Relaxed structures: Sn2SSe3

In Sn2SSe3, one Sn atom in 8 (next to 6 Se) was replaced by Nb or Sb. All runs used one cell of 24 atoms, in which the atoms and the lattice relaxed.

Nb substituting for Sn (next to 6 Se) in Sn2SSe3 (P3m1), 1 in 8, spin-polarized, relaxed in PBE+D3(BJ) (VASP):
{"group": "P3m1", "cell": {"a": 7.584, "c": 11.728}, "sites": [["Nb", "1a", 0, 0, 0.0016], ["S", "1c", "2/3", "1/3", 0.3695], ["S", "3d", 0.1668, 0.3336, 0.3689], ["Se", "1b", "1/3", "2/3", 0.1414], ["Se", "1b", "1/3", "2/3", 0.6287], ["Se", "1c", "2/3", "1/3", 0.8646], ["Se", "3d", 0.159, 0.318, 0.8689], ["Se", "3d", 0.3166, 0.1583, 0.1369], ["Se", "3d", 0.3336, 0.1668, 0.6294], ["Sn", "1a", 0, 0, 0.4926], ["Sn", "3d", 0.5, 0.0001, 0.4926], ["Sn", "3d", 0.5002, 0.0004, 0.0038]]}

Sb substituting for Sn (next to 6 Se) in Sn2SSe3 (P3m1), 1 in 8, relaxed in PBE+D3(BJ) (VASP):
{"group": "P3m1", "cell": {"a": 7.609, "c": 11.885}, "sites": [["S", "1c", "2/3", "1/3", 0.3711], ["S", "3d", 0.1666, 0.3331, 0.3712], ["Sb", "1a", 0, 0, 0.0028], ["Se", "1b", "1/3", "2/3", 0.1374], ["Se", "1b", "1/3", "2/3", 0.6274], ["Se", "1c", "2/3", "1/3", 0.8685], ["Se", "3d", 0.1693, 0.3385, 0.8657], ["Se", "3d", 0.3332, 0.1666, 0.6273], ["Se", "3d", 0.3378, 0.1689, 0.1398], ["Sn", "1a", 0, 0, 0.4928], ["Sn", "3d", 0.0001, 0.5, 0.0032], ["Sn", "3d", 0.5, 0, 0.4928]]}
